Relaxed structures from a DFT study of Co on W's site in WS2 (P63/mmc)

They can include metastable forms and reference structures, such as a clean host or a free molecule. Learned potentials proposed many of the starting structures, and made any amorphous part.

A periodic cell (CoS36W17, charge -1), relaxed in r2SCAN+rVV10:
54
Lattice="9.5115 0 0 4.7557 8.2372 0 0 0 12.4942" pbc="T T T"
S 1.71 0.783 1.449
S 4.795 0.894 1.547
S 7.965 0.938 1.551
S 3.073 3.648 1.609
S 6.307 3.69 1.587
S 7.984 6.308 1.575
S 4.736 6.373 1.551
S 11.084 6.36 1.588
S 9.467 3.436 1.848
Co 9.686 1.346 2.886
W 3.164 1.762 3.092
W 6.309 1.891 3.118
W 4.704 4.56 3.136
W 6.4 7.278 3.067
W 9.527 7.303 3.136
W 12.672 7.346 3.093
W 7.849 4.565 3.232
W 11.012 4.586 3.23
S 8.122 1.089 4.474
S 1.552 0.888 4.553
S 4.751 6.435 4.644
S 4.767 0.907 4.676
S 3.113 3.615 4.692
S 6.257 3.663 4.735
S 7.913 6.45 4.713
S 11.134 6.479 4.704
S 9.463 3.855 4.878
S 3.165 1.823 7.809
S 6.338 1.824 7.808
S 9.508 1.823 7.809
S 4.747 4.572 7.809
S 7.918 4.57 7.808
S 11.092 4.572 7.806
S 6.334 7.317 7.811
S 9.508 7.316 7.809
S 12.678 7.32 7.809
W 1.584 0.912 9.373
W 4.756 0.913 9.37
W 7.927 0.915 9.372
W 3.166 3.659 9.37
W 6.338 3.659 9.37
W 9.51 3.66 9.365
W 4.753 6.405 9.37
W 7.925 6.402 9.368
W 11.097 6.403 9.37
S 3.168 1.825 10.93
S 6.337 1.825 10.93
S 9.508 1.827 10.932
S 4.747 4.569 10.931
S 7.923 4.566 10.93
S 11.087 4.569 10.932
S 6.337 7.311 10.929
S 9.507 7.313 10.929
S 12.675 7.316 10.932

A periodic cell (CoS36W17, charge -1, atomic moments summing to 1.8 μB), relaxed in r2SCAN+rVV10:
54
Lattice="9.5115 0 0 4.7557 8.2372 0 0 0 12.4942" pbc="T T T"
S 1.639 0.844 1.509
S 4.759 0.884 1.535
S 7.885 0.869 1.51
S 4.762 6.373 1.549
S 3.127 3.67 1.602
S 6.372 3.68 1.6
S 7.97 6.337 1.576
S 11.06 6.338 1.576
S 9.497 3.442 1.835
Co 9.518 1.358 2.877
W 3.197 1.817 3.103
W 6.298 1.83 3.102
W 4.744 4.561 3.134
W 6.382 7.298 3.078
W 9.513 7.305 3.136
W 12.648 7.304 3.08
W 7.913 4.59 3.233
W 11.078 4.585 3.226
S 1.488 0.971 4.518
S 8.04 0.996 4.505
S 4.76 6.433 4.643
S 4.759 0.9 4.686
S 3.172 3.637 4.705
S 6.321 3.64 4.71
S 7.912 6.471 4.717
S 11.122 6.465 4.71
S 9.496 3.855 4.875
S 3.167 1.823 7.812
S 6.34 1.823 7.813
S 9.509 1.823 7.812
S 4.753 4.571 7.811
S 7.923 4.57 7.808
S 11.094 4.57 7.806
S 6.336 7.317 7.813
S 9.51 7.316 7.811
S 12.681 7.317 7.812
W 1.587 0.914 9.374
W 4.759 0.913 9.372
W 7.931 0.914 9.374
W 3.172 3.66 9.371
W 6.344 3.66 9.371
W 9.514 3.66 9.367
W 4.759 6.405 9.372
W 7.929 6.403 9.369
W 11.1 6.403 9.37
S 3.169 1.825 10.93
S 6.338 1.824 10.931
S 9.509 1.827 10.932
S 4.752 4.569 10.931
S 7.926 4.567 10.93
S 11.091 4.567 10.93
S 6.34 7.313 10.931
S 9.509 7.312 10.929
S 12.678 7.313 10.932

A periodic cell (CoS36W17, charge -1, atomic moments summing to 3.6 μB), relaxed in r2SCAN+rVV10:
54
Lattice="9.5115 0 0 4.7557 8.2372 0 0 0 12.4942" pbc="T T T"
S 4.766 0.911 1.541
S 7.937 6.429 1.549
S 11.095 6.429 1.544
S 1.541 0.932 1.623
S 7.992 0.946 1.633
S 3.156 3.659 1.568
S 6.354 3.666 1.568
S 9.505 3.665 1.602
S 4.763 6.393 1.563
Co 9.504 1.686 3.122
W 3.194 1.821 3.119
W 6.311 1.834 3.122
W 4.75 4.564 3.12
W 7.919 4.615 3.119
W 11.093 4.613 3.119
W 6.352 7.287 3.121
W 9.513 7.33 3.12
W 12.675 7.285 3.119
S 1.538 0.931 4.614
S 7.989 0.946 4.607
S 9.507 3.662 4.637
S 4.762 0.91 4.699
S 3.156 3.658 4.671
S 6.355 3.667 4.672
S 4.763 6.393 4.677
S 7.938 6.428 4.691
S 11.096 6.428 4.695
S 3.169 1.832 7.808
S 6.341 1.832 7.808
S 9.511 1.834 7.808
S 4.754 4.578 7.808
S 7.926 4.578 7.807
S 11.094 4.578 7.806
S 6.339 7.324 7.808
S 9.511 7.324 7.809
S 12.682 7.325 7.808
W 1.589 0.923 9.367
W 4.761 0.923 9.368
W 7.933 0.923 9.367
W 3.174 3.668 9.367
W 6.346 3.668 9.367
W 9.516 3.669 9.368
W 4.76 6.414 9.368
W 7.93 6.413 9.367
W 11.102 6.413 9.367
S 3.168 1.832 10.928
S 6.341 1.831 10.927
S 9.511 1.833 10.927
S 4.755 4.577 10.927
S 7.926 4.577 10.928
S 11.095 4.578 10.928
S 6.34 7.325 10.927
S 9.511 7.323 10.926
S 12.681 7.324 10.927

A periodic cell (CoS36W17, charge +1), relaxed in r2SCAN+rVV10:
54
Lattice="9.5115 0 0 4.7557 8.2372 0 0 0 12.4942" pbc="T T T"
S 4.755 6.332 1.535
S 7.926 6.439 1.527
S 11.094 6.433 1.54
S 4.757 0.913 1.553
S 3.142 3.627 1.57
S 6.376 3.634 1.571
S 9.502 3.703 1.599
S 1.44 0.948 1.691
S 8.094 0.963 1.699
W 3.172 1.8 3.124
W 6.334 1.807 3.122
Co 9.53 2.052 3.121
W 4.752 4.528 3.122
W 11.08 4.62 3.12
W 7.926 4.652 3.123
W 6.294 7.207 3.122
W 12.722 7.224 3.12
W 9.503 7.336 3.122
S 8.092 0.96 4.546
S 1.444 0.946 4.561
S 9.504 3.707 4.644
S 4.757 0.911 4.691
S 3.142 3.629 4.675
S 6.375 3.634 4.673
S 4.753 6.333 4.705
S 7.927 6.439 4.717
S 11.096 6.434 4.7
S 3.167 1.824 7.81
S 6.341 1.824 7.81
S 9.511 1.827 7.813
S 4.755 4.568 7.815
S 7.925 4.572 7.813
S 11.096 4.572 7.812
S 6.339 7.32 7.813
S 9.511 7.321 7.814
S 12.682 7.319 7.812
W 1.587 0.917 9.372
W 4.759 0.917 9.371
W 7.931 0.916 9.371
W 3.173 3.658 9.372
W 6.346 3.658 9.372
W 9.515 3.662 9.37
W 4.76 6.407 9.372
W 7.93 6.409 9.371
W 11.102 6.408 9.371
S 3.168 1.825 10.933
S 6.342 1.824 10.933
S 9.51 1.828 10.93
S 4.754 4.567 10.929
S 7.926 4.573 10.929
S 11.095 4.572 10.93
S 6.339 7.32 10.932
S 9.512 7.319 10.929
S 12.682 7.319 10.931

A periodic cell (CoS36W17, charge +1, atomic moments summing to 1.8 μB), relaxed in r2SCAN+rVV10:
54
Lattice="9.5115 0 0 4.7557 8.2372 0 0 0 12.4942" pbc="T T T"
S 7.941 6.417 1.539
S 11.095 6.425 1.543
S 1.53 0.918 1.639
S 4.771 0.913 1.55
S 3.139 3.646 1.565
S 9.487 3.616 1.636
S 6.323 3.667 1.555
S 4.752 6.388 1.551
S 8.08 1.002 1.692
W 3.179 1.804 3.121
W 6.313 1.861 3.123
Co 9.636 1.904 3.119
W 4.731 4.562 3.119
W 7.872 4.614 3.121
W 11.075 4.605 3.118
W 6.345 7.255 3.117
W 9.517 7.327 3.119
W 12.69 7.278 3.115
S 8.081 1.002 4.547
S 1.529 0.918 4.602
S 9.488 3.617 4.599
S 4.769 0.912 4.691
S 3.138 3.648 4.673
S 6.324 3.67 4.687
S 4.75 6.389 4.684
S 7.94 6.418 4.7
S 11.097 6.426 4.693
S 3.167 1.826 7.811
S 6.338 1.826 7.811
S 9.508 1.827 7.813
S 4.751 4.573 7.813
S 7.923 4.573 7.811
S 11.092 4.573 7.81
S 6.338 7.32 7.812
S 9.508 7.321 7.812
S 12.679 7.321 7.81
W 1.588 0.919 9.369
W 4.759 0.919 9.369
W 7.93 0.919 9.368
W 3.172 3.663 9.368
W 6.344 3.663 9.367
W 9.514 3.664 9.367
W 4.758 6.411 9.369
W 7.929 6.41 9.368
W 11.1 6.41 9.367
S 3.166 1.828 10.927
S 6.338 1.828 10.926
S 9.507 1.829 10.923
S 4.751 4.573 10.924
S 7.923 4.574 10.924
S 11.091 4.574 10.925
S 6.337 7.321 10.925
S 9.509 7.319 10.924
S 12.677 7.321 10.925

A periodic cell (CoS36W17, charge -3), relaxed in r2SCAN+rVV10:
54
Lattice="9.5115 0 0 4.7557 8.2372 0 0 0 12.4942" pbc="T T T"
S 1.672 0.873 1.487
S 4.764 0.892 1.491
S 7.855 0.892 1.493
S 4.765 6.412 1.536
S 3.14 3.697 1.58
S 6.357 3.712 1.575
S 7.977 6.331 1.569
S 11.055 6.338 1.555
S 9.507 3.349 1.915
Co 9.513 1.234 2.869
W 3.252 1.855 3.088
W 6.25 1.873 3.088
W 4.746 4.601 3.118
W 6.406 7.329 3.065
W 9.52 7.315 3.124
W 12.622 7.32 3.066
W 7.901 4.585 3.222
W 11.099 4.6 3.216
S 1.503 1.016 4.485
S 8.019 1.032 4.473
S 4.762 6.472 4.632
S 4.763 0.908 4.702
S 3.188 3.667 4.693
S 6.3 3.677 4.701
S 7.914 6.476 4.702
S 11.122 6.474 4.709
S 9.5 3.828 4.876
S 3.17 1.841 7.791
S 6.343 1.841 7.789
S 9.51 1.838 7.785
S 4.755 4.593 7.787
S 7.925 4.585 7.785
S 11.097 4.585 7.78
S 6.338 7.335 7.791
S 9.513 7.334 7.787
S 12.682 7.335 7.787
W 9.516 3.674 9.348
W 1.587 0.93 9.355
W 4.762 0.93 9.355
W 7.93 0.927 9.356
W 3.17 3.68 9.353
W 6.344 3.675 9.354
W 4.758 6.422 9.355
W 7.93 6.417 9.351
W 11.101 6.414 9.351
S 3.171 1.844 10.917
S 6.344 1.843 10.92
S 9.511 1.84 10.921
S 4.756 4.588 10.919
S 7.928 4.582 10.917
S 11.091 4.584 10.92
S 6.344 7.331 10.917
S 9.512 7.328 10.915
S 12.679 7.33 10.921

A periodic cell (CoS36W17, charge -3, atomic moments summing to 3.7 μB), relaxed in r2SCAN+rVV10:
54
Lattice="9.5115 0 0 4.7557 8.2372 0 0 0 12.4942" pbc="T T T"
S 4.756 0.914 1.543
S 11.089 6.425 1.53
S 1.564 0.914 1.601
S 7.948 0.916 1.595
S 3.162 3.655 1.569
S 6.352 3.661 1.565
S 9.514 3.692 1.566
S 4.764 6.404 1.57
S 7.935 6.423 1.551
W 3.194 1.816 3.123
W 6.311 1.822 3.116
Co 9.503 1.888 3.124
W 4.755 4.57 3.12
W 7.931 4.611 3.113
W 11.099 4.626 3.114
W 6.361 7.288 3.126
W 9.515 7.327 3.119
W 12.654 7.27 3.12
S 7.951 0.913 4.641
S 1.581 0.906 4.662
S 4.763 0.915 4.695
S 3.159 3.659 4.67
S 6.357 3.662 4.668
S 9.515 3.68 4.655
S 4.76 6.401 4.675
S 7.942 6.414 4.688
S 11.09 6.421 4.706
S 3.175 1.827 7.804
S 6.34 1.828 7.801
S 9.511 1.831 7.8
S 4.756 4.573 7.803
S 7.927 4.573 7.803
S 11.09 4.577 7.8
S 6.337 7.323 7.806
S 9.507 7.317 7.798
S 12.685 7.329 7.801
W 1.588 0.923 9.366
W 4.766 0.904 9.368
W 7.931 0.925 9.368
W 3.171 3.667 9.367
W 6.343 3.659 9.368
W 9.514 3.66 9.369
W 4.757 6.403 9.367
W 7.931 6.408 9.37
W 11.096 6.415 9.366
S 3.174 1.828 10.932
S 6.344 1.827 10.937
S 9.513 1.83 10.935
S 4.756 4.572 10.934
S 7.927 4.573 10.933
S 11.093 4.58 10.933
S 6.337 7.325 10.93
S 9.512 7.314 10.94
S 12.685 7.325 10.932

A periodic cell (CoS36W17, charge -2, atomic moments summing to 0.9 μB), relaxed in r2SCAN+rVV10:
54
Lattice="9.5115 0 0 4.7557 8.2372 0 0 0 12.4942" pbc="T T T"
S 1.692 0.816 1.48
S 4.777 0.875 1.518
S 7.904 0.907 1.539
S 3.113 3.662 1.6
S 6.339 3.694 1.59
S 7.984 6.311 1.575
S 11.071 6.338 1.577
S 4.754 6.385 1.554
S 9.491 3.377 1.883
Co 9.594 1.27 2.88
W 3.218 1.799 3.096
W 6.264 1.866 3.106
W 4.729 4.571 3.132
W 6.409 7.29 3.072
W 9.522 7.297 3.135
W 12.643 7.321 3.085
W 7.88 4.568 3.23
W 11.063 4.581 3.223
S 1.528 0.939 4.527
S 8.067 1.052 4.471
S 4.76 6.445 4.638
S 4.762 0.889 4.7
S 3.157 3.627 4.694
S 6.283 3.66 4.719
S 7.92 6.451 4.714
S 11.126 6.46 4.711
S 9.482 3.82 4.872
S 3.169 1.819 7.807
S 6.341 1.82 7.807
S 9.51 1.82 7.804
S 4.752 4.569 7.805
S 7.925 4.565 7.8
S 11.094 4.566 7.798
S 6.337 7.313 7.807
S 9.512 7.313 7.804
S 12.681 7.315 7.806
W 1.588 0.91 9.369
W 4.761 0.91 9.368
W 7.932 0.911 9.369
W 3.171 3.657 9.366
W 6.345 3.657 9.367
W 9.516 3.656 9.362
W 4.759 6.402 9.368
W 7.93 6.398 9.364
W 11.101 6.398 9.365
S 3.169 1.821 10.928
S 6.341 1.822 10.929
S 9.511 1.822 10.93
S 4.752 4.566 10.928
S 7.928 4.563 10.926
S 11.091 4.564 10.928
S 6.342 7.309 10.927
S 9.51 7.308 10.926
S 12.678 7.311 10.93

A periodic cell (CoS36W17, charge -2, atomic moments summing to 2.7 μB), relaxed in r2SCAN+rVV10:
54
Lattice="9.5115 0 0 4.7557 8.2372 0 0 0 12.4942" pbc="T T T"
S 1.629 0.853 1.52
S 4.765 0.887 1.527
S 7.899 0.873 1.527
S 4.76 6.348 1.549
S 3.119 3.656 1.606
S 6.382 3.667 1.607
S 7.96 6.36 1.576
S 11.065 6.368 1.564
S 9.504 3.523 1.795
Co 9.506 1.396 2.913
W 3.201 1.789 3.107
W 6.297 1.809 3.112
W 4.745 4.544 3.135
W 6.359 7.276 3.088
W 9.511 7.322 3.136
W 12.662 7.277 3.086
W 7.933 4.608 3.214
W 11.069 4.616 3.209
S 1.481 0.96 4.527
S 8.028 0.975 4.531
S 4.759 0.9 4.708
S 3.155 3.625 4.695
S 6.341 3.634 4.699
S 4.758 6.398 4.658
S 7.908 6.471 4.712
S 11.121 6.477 4.717
S 9.508 3.86 4.865
S 3.167 1.823 7.809
S 6.341 1.821 7.808
S 9.509 1.824 7.808
S 4.753 4.57 7.808
S 7.923 4.569 7.803
S 11.093 4.569 7.802
S 6.336 7.315 7.809
S 9.51 7.316 7.807
S 12.681 7.317 7.807
W 1.588 0.913 9.37
W 4.759 0.912 9.37
W 7.931 0.912 9.372
W 3.172 3.66 9.37
W 6.345 3.657 9.371
W 9.514 3.661 9.365
W 4.757 6.405 9.371
W 7.929 6.402 9.367
W 11.1 6.402 9.367
S 3.169 1.824 10.93
S 6.34 1.822 10.932
S 9.511 1.826 10.932
S 4.753 4.568 10.932
S 7.926 4.567 10.93
S 11.092 4.568 10.931
S 6.34 7.313 10.93
S 9.51 7.312 10.929
S 12.677 7.313 10.932

A periodic cell (CoS36W17, charge -2, atomic moments summing to 4.5 μB), relaxed in r2SCAN+rVV10:
54
Lattice="9.5115 0 0 4.7557 8.2372 0 0 0 12.4942" pbc="T T T"
S 1.581 0.898 1.593
S 4.759 0.895 1.551
S 7.932 0.909 1.595
S 3.159 3.641 1.575
S 6.343 3.649 1.572
S 9.505 3.653 1.585
S 4.758 6.399 1.578
S 7.934 6.402 1.56
S 11.093 6.404 1.554
W 3.191 1.797 3.126
W 6.305 1.81 3.124
Co 9.516 1.799 3.12
W 4.746 4.557 3.125
W 7.92 4.584 3.121
W 11.088 4.586 3.122
W 6.358 7.289 3.128
W 9.51 7.307 3.125
W 12.658 7.284 3.128
S 9.505 3.634 4.646
S 1.589 0.895 4.664
S 4.761 0.894 4.7
S 7.931 0.907 4.657
S 3.157 3.643 4.675
S 6.347 3.651 4.673
S 4.757 6.396 4.677
S 7.936 6.396 4.689
S 11.092 6.399 4.696
S 3.167 1.815 7.807
S 6.34 1.814 7.806
S 9.509 1.817 7.808
S 4.753 4.562 7.809
S 7.925 4.56 7.809
S 11.093 4.561 7.808
S 6.338 7.308 7.808
S 9.509 7.308 7.809
S 12.679 7.31 7.805
W 1.588 0.905 9.369
W 4.759 0.906 9.37
W 7.93 0.905 9.369
W 3.172 3.65 9.37
W 6.344 3.648 9.37
W 9.514 3.651 9.371
W 4.757 6.398 9.37
W 7.928 6.396 9.37
W 11.101 6.396 9.369
S 3.167 1.814 10.933
S 6.341 1.813 10.934
S 9.509 1.815 10.932
S 4.754 4.561 10.93
S 7.924 4.56 10.932
S 11.094 4.561 10.932
S 6.338 7.308 10.931
S 9.51 7.306 10.93
S 12.679 7.309 10.932

A periodic cell (CoS36W17, atomic moments summing to 0.9 μB), relaxed in r2SCAN+rVV10:
54
Lattice="9.5115 0 0 4.7557 8.2372 0 0 0 12.4942" pbc="T T T"
S 1.664 0.795 1.472
S 7.947 0.901 1.53
S 4.75 6.35 1.539
S 4.776 0.888 1.55
S 3.097 3.649 1.604
S 6.354 3.671 1.596
S 7.976 6.324 1.567
S 11.078 6.349 1.581
S 9.484 3.468 1.812
Co 9.62 1.408 2.872
W 3.154 1.779 3.095
W 6.323 1.843 3.108
W 4.728 4.543 3.131
W 6.378 7.27 3.066
W 9.519 7.302 3.132
W 12.677 7.317 3.08
W 7.896 4.587 3.234
W 11.036 4.577 3.226
S 1.513 0.909 4.538
S 8.092 1.027 4.491
S 4.756 6.414 4.642
S 4.759 0.902 4.664
S 3.139 3.615 4.697
S 6.303 3.637 4.719
S 7.912 6.465 4.716
S 11.135 6.473 4.696
S 9.482 3.884 4.879
S 3.167 1.816 7.812
S 6.34 1.816 7.812
S 9.51 1.817 7.813
S 4.752 4.564 7.812
S 7.922 4.564 7.81
S 11.095 4.564 7.808
S 6.337 7.31 7.813
S 9.51 7.31 7.811
S 12.681 7.311 7.812
W 1.589 0.908 9.373
W 4.76 0.907 9.37
W 7.931 0.908 9.372
W 3.173 3.653 9.369
W 6.344 3.653 9.37
W 9.515 3.655 9.365
W 4.759 6.399 9.371
W 7.93 6.397 9.368
W 11.101 6.398 9.368
S 3.17 1.819 10.928
S 6.339 1.818 10.928
S 9.51 1.821 10.928
S 4.752 4.562 10.928
S 7.926 4.561 10.926
S 11.092 4.562 10.927
S 6.34 7.306 10.928
S 9.51 7.307 10.926
S 12.678 7.308 10.929

A periodic cell (CoS36W17, atomic moments summing to 2.7 μB), relaxed in r2SCAN+rVV10:
54
Lattice="9.5115 0 0 4.7557 8.2372 0 0 0 12.4942" pbc="T T T"
S 4.758 0.889 1.547
S 7.946 6.392 1.546
S 1.575 0.905 1.616
S 7.953 0.931 1.623
S 9.492 3.584 1.634
S 3.161 3.655 1.569
S 6.337 3.661 1.567
S 4.759 6.419 1.572
S 11.083 6.384 1.557
Co 9.504 1.591 3.109
W 3.2 1.822 3.124
W 6.296 1.832 3.125
W 4.747 4.573 3.126
W 7.9 4.586 3.132
W 11.097 4.567 3.132
W 6.39 7.297 3.122
W 9.51 7.299 3.126
W 12.646 7.301 3.121
S 1.568 0.91 4.626
S 7.963 0.939 4.611
S 9.492 3.617 4.649
S 4.757 0.889 4.702
S 3.164 3.653 4.686
S 6.334 3.659 4.688
S 4.759 6.423 4.673
S 7.943 6.4 4.707
S 11.089 6.393 4.694
S 3.168 1.819 7.809
S 6.34 1.819 7.809
S 9.51 1.82 7.809
S 4.753 4.566 7.81
S 7.925 4.564 7.808
S 11.094 4.564 7.808
S 6.339 7.311 7.809
S 9.51 7.311 7.81
S 12.68 7.312 7.808
W 1.587 0.909 9.369
W 4.758 0.909 9.369
W 7.93 0.909 9.369
W 3.172 3.654 9.369
W 6.344 3.655 9.369
W 9.514 3.654 9.368
W 4.758 6.401 9.369
W 7.928 6.399 9.369
W 11.1 6.399 9.369
S 3.168 1.819 10.93
S 6.34 1.819 10.929
S 9.51 1.82 10.929
S 4.753 4.566 10.928
S 7.925 4.564 10.93
S 11.093 4.564 10.93
S 6.34 7.311 10.929
S 9.51 7.31 10.928
S 12.679 7.312 10.93

A periodic cell (CoS36W17, charge +1), relaxed in r2SCAN+rVV10:
54
Lattice="9.5115 0 0 4.7557 8.2372 0 0 0 12.4942" pbc="T T T"
S 1.621 0.856 1.493
S 4.78 0.911 1.543
S 7.942 0.889 1.496
S 4.775 6.353 1.525
S 3.126 3.666 1.592
S 6.408 3.679 1.596
S 7.974 6.364 1.56
S 11.083 6.367 1.568
S 9.506 3.543 1.762
Co 9.531 1.513 2.854
W 3.168 1.811 3.093
W 6.363 1.826 3.094
W 4.76 4.546 3.121
W 6.361 7.3 3.059
W 9.525 7.332 3.123
W 12.692 7.318 3.067
W 7.944 4.629 3.241
W 11.067 4.598 3.209
S 1.489 0.97 4.518
S 8.083 1.007 4.503
S 4.77 6.418 4.636
S 4.776 0.928 4.654
S 3.167 3.643 4.693
S 6.354 3.639 4.705
S 7.913 6.51 4.709
S 11.146 6.492 4.686
S 9.498 3.938 4.884
S 3.165 1.826 7.808
S 6.337 1.825 7.809
S 9.507 1.827 7.81
S 4.752 4.575 7.809
S 7.919 4.575 7.806
S 11.092 4.575 7.805
S 6.335 7.322 7.809
S 9.506 7.322 7.808
S 12.68 7.323 7.808
W 1.587 0.919 9.368
W 4.756 0.919 9.366
W 7.929 0.92 9.367
W 3.172 3.664 9.363
W 6.343 3.664 9.364
W 9.512 3.667 9.359
W 4.758 6.411 9.367
W 7.927 6.41 9.362
W 11.098 6.411 9.362
S 3.166 1.83 10.922
S 6.335 1.83 10.922
S 9.507 1.833 10.921
S 4.75 4.573 10.921
S 7.923 4.574 10.919
S 11.089 4.575 10.918
S 6.339 7.319 10.923
S 9.507 7.318 10.92
S 12.675 7.319 10.921

A periodic cell (CoS36W17, charge +1, atomic moments summing to 1.8 μB), relaxed in r2SCAN+rVV10:
54
Lattice="9.5115 0 0 4.7557 8.2372 0 0 0 12.4942" pbc="T T T"
S 7.964 6.394 1.539
S 1.624 0.877 1.558
S 4.785 0.912 1.55
S 8.014 0.974 1.617
S 3.14 3.659 1.572
S 6.336 3.683 1.562
S 4.763 6.42 1.555
S 11.104 6.411 1.555
S 9.501 3.574 1.667
Co 9.622 1.623 3.054
W 3.187 1.806 3.115
W 6.327 1.869 3.119
W 4.739 4.581 3.119
W 7.893 4.604 3.149
W 11.067 4.596 3.134
W 6.397 7.303 3.099
W 9.53 7.32 3.119
W 12.679 7.334 3.108
S 1.587 0.912 4.618
S 8.043 1 4.574
S 4.781 0.913 4.681
S 3.145 3.657 4.672
S 6.323 3.679 4.695
S 9.489 3.698 4.695
S 4.766 6.436 4.662
S 7.946 6.433 4.704
S 11.116 6.435 4.685
S 3.165 1.825 7.798
S 6.336 1.826 7.798
S 9.507 1.827 7.799
S 4.748 4.573 7.8
S 7.92 4.572 7.797
S 11.09 4.573 7.796
S 6.335 7.319 7.799
S 9.506 7.32 7.799
S 12.676 7.32 7.797
W 1.584 0.916 9.358
W 4.755 0.916 9.358
W 7.926 0.917 9.357
W 3.167 3.662 9.357
W 6.34 3.662 9.357
W 9.51 3.662 9.355
W 4.753 6.41 9.358
W 7.925 6.407 9.357
W 11.096 6.407 9.356
S 3.164 1.827 10.917
S 6.336 1.828 10.916
S 9.506 1.829 10.915
S 4.748 4.573 10.915
S 7.922 4.572 10.916
S 11.088 4.573 10.917
S 6.335 7.318 10.916
S 9.507 7.317 10.915
S 12.674 7.32 10.917

A periodic cell (CoS36W17, charge -1), relaxed in r2SCAN+rVV10:
54
Lattice="9.5115 0 0 4.7557 8.2372 0 0 0 12.4942" pbc="T T T"
S 1.62 0.897 1.538
S 9.525 3.769 1.505
S 7.956 6.438 1.501
S 4.83 0.927 1.585
S 6.374 3.613 1.605
S 3.204 3.674 1.55
S 4.731 6.415 1.598
S 11.143 6.488 1.578
S 8.161 1.03 1.89
Co 9.925 2.127 2.889
W 3.183 1.81 3.082
W 4.77 4.565 3.14
W 11.092 4.618 3.074
W 7.898 4.662 3.105
W 6.367 7.227 3.108
W 9.502 7.325 3.129
W 6.336 1.81 3.233
W 12.681 7.288 3.234
S 1.448 0.95 4.494
S 9.5 3.597 4.518
S 3.145 3.646 4.647
S 4.693 0.907 4.704
S 6.381 3.671 4.707
S 4.787 6.388 4.717
S 7.946 6.427 4.722
S 11.052 6.365 4.707
S 7.762 0.798 4.889
S 3.172 1.832 7.806
S 6.346 1.832 7.801
S 9.516 1.832 7.805
S 4.758 4.575 7.808
S 7.932 4.576 7.807
S 11.1 4.575 7.807
S 6.345 7.326 7.807
S 9.516 7.325 7.806
S 12.686 7.324 7.802
W 1.594 0.923 9.368
W 4.766 0.923 9.363
W 7.936 0.921 9.362
W 3.179 3.666 9.367
W 6.351 3.665 9.367
W 9.521 3.666 9.368
W 4.764 6.413 9.365
W 7.936 6.414 9.365
W 11.109 6.413 9.364
S 3.176 1.831 10.927
S 6.347 1.829 10.925
S 9.513 1.831 10.927
S 4.76 4.577 10.925
S 7.929 4.577 10.923
S 11.102 4.579 10.926
S 6.344 7.323 10.924
S 9.518 7.324 10.922
S 12.686 7.325 10.924

A periodic cell (CoS76W37, charge -1), relaxed in r2SCAN+rVV10:
114
Lattice="-11.0967 -8.2372 0 -12.6819 5.4914 0 -6.341 0 -12.4942" pbc="T T T"
S -15.729 -7.436 -11.043
S -9.525 -1.833 -10.952
S -7.89 0.926 -10.954
S -19.024 3.638 -10.969
S -15.793 3.593 -10.971
S -23.753 -4.589 -10.936
S -14.351 -4.581 -10.882
S -20.598 -4.534 -10.903
S -15.881 -1.869 -10.878
S -25.332 -1.847 -10.942
S -22.193 -1.819 -10.922
S -19.023 -1.849 -10.885
S -12.695 -1.849 -10.921
S -23.804 0.923 -10.924
S -20.621 0.919 -10.936
S -17.437 0.894 -10.932
S -14.251 0.887 -10.932
S -11.083 0.912 -10.948
S -17.476 -4.791 -10.63
Co -17.274 -6.903 -9.606
W -14.256 -6.457 -9.397
W -25.346 -3.689 -9.388
W -12.712 -3.674 -9.355
W -22.197 -3.65 -9.355
W -23.781 -0.908 -9.368
W -20.615 -0.89 -9.358
W -14.265 -0.921 -9.358
W -11.09 -0.917 -9.377
W -7.935 -0.9 -9.419
W -22.201 1.844 -9.376
W -19.022 1.833 -9.388
W -15.838 1.806 -9.378
W -12.664 1.816 -9.375
W -9.537 1.891 -9.38
W -17.372 4.527 -9.439
W -19.071 -3.631 -9.256
W -17.447 -0.902 -9.335
W -15.923 -3.647 -9.248
S -7.749 1.056 -8.014
S -15.875 -7.351 -7.946
S -19.014 3.688 -7.863
S -20.655 -4.573 -7.764
S -14.301 -4.625 -7.791
S -11.107 -4.568 -7.808
S -25.362 -1.856 -7.827
S -22.204 -1.81 -7.8
S -19.056 -1.76 -7.758
S -15.847 -1.775 -7.766
S -12.677 -1.837 -7.807
S -9.489 -1.8 -7.824
S -20.614 0.945 -7.813
S -17.443 0.942 -7.805
S -14.249 0.911 -7.808
S -11.071 0.91 -7.81
S -15.835 3.638 -7.828
S -12.684 3.648 -7.81
S -17.477 -4.374 -7.613
S -17.433 -6.403 -4.686
S -14.265 -6.405 -4.683
S -11.094 -6.406 -4.683
S -22.191 -3.659 -4.684
S -19.022 -3.658 -4.684
S -15.847 -3.659 -4.682
S -12.681 -3.66 -4.681
S -9.51 -3.659 -4.684
S -20.607 -0.913 -4.682
S -17.434 -0.915 -4.683
S -14.263 -0.916 -4.681
S -11.094 -0.916 -4.684
S -7.924 -0.911 -4.688
S -4.753 -0.911 -4.687
S -19.021 1.833 -4.685
S -15.85 1.831 -4.685
S -12.679 1.83 -4.685
S -9.505 1.83 -4.688
S -14.265 4.579 -4.685
W -12.679 -7.32 -3.121
W -20.605 -4.576 -3.124
W -17.434 -4.573 -3.124
W -14.264 -4.574 -3.118
W -11.094 -4.575 -3.122
W -7.925 -4.574 -3.123
W -22.191 -1.829 -3.121
W -19.021 -1.829 -3.123
W -15.849 -1.83 -3.12
W -12.678 -1.831 -3.119
W -9.508 -1.829 -3.124
W -6.339 -1.828 -3.126
W -17.436 0.917 -3.123
W -14.264 0.916 -3.123
W -11.092 0.915 -3.125
W -7.921 0.917 -3.125
W -4.753 0.918 -3.122
W -15.85 3.663 -3.125
W -12.68 3.662 -3.125
S -14.264 -6.406 -1.56
S -11.093 -6.405 -1.559
S -22.191 -3.664 -1.564
S -19.021 -3.659 -1.562
S -15.85 -3.659 -1.558
S -12.676 -3.661 -1.556
S -9.511 -3.659 -1.559
S -6.34 -3.658 -1.562
S -20.604 -0.912 -1.561
S -17.435 -0.913 -1.561
S -14.263 -0.914 -1.559
S -11.091 -0.914 -1.56
S -7.923 -0.914 -1.563
S -4.754 -0.914 -1.563
S -15.85 1.833 -1.563
S -12.678 1.831 -1.563
S -9.507 1.83 -1.564
S -6.338 1.833 -1.562
S -14.265 4.577 -1.562
